Relaxed structures: PbBi2Te4

Sheets with different numbers of (0001) layers were taken from layered PbBi2Te4, stacked as in the bulk. Indices refer to the conventional cell of the ordered crystal (R-3m). Each sheet stands free in vacuum, and its atoms and in-plane lattice relaxed.

PbBi2Te4 (R-3m), relaxed in LDA (VASP):
{"group": "R-3m", "cell": {"a": 4.401, "c": 41.03}, "sites": [["Bi", "6c", 0, 0, 0.4283], ["Pb", "3a", 0, 0, 0], ["Te", "6c", 0, 0, 0.1361], ["Te", "6c", 0, 0, 0.2867]]}

A sheet of PbBi2Te4 (R-3m), 1 layer, relaxed in LDA (VASP):
7
Lattice="4.3679 0 0 -2.184 3.7827 0 0 0 24.3536" pbc="T T F"
Te 0 0 6.574
Bi 2.184 1.261 8.251
Te 0 2.522 10.251
Pb 0 0 12.177
Te 2.184 1.261 14.103
Bi 0 2.522 16.103
Te 0 0 17.779

A sheet of PbBi2Te4 (R-3m), 2 layers, relaxed in LDA (VASP):
14
Lattice="4.3844 0 0 -2.1922 3.797 0 0 0 38.4" pbc="T T F"
Te 0 0 6.754
Bi 2.192 1.266 8.42
Te 0 2.531 10.415
Pb 0 0 12.326
Te 2.192 1.266 14.254
Bi 0 2.531 16.239
Te 0 0 17.939
Te 2.192 1.266 20.461
Bi 0 2.531 22.161
Te 0 0 24.146
Pb 2.192 1.266 26.074
Te 0 2.531 27.985
Bi 0 0 29.98
Te 2.192 1.266 31.646
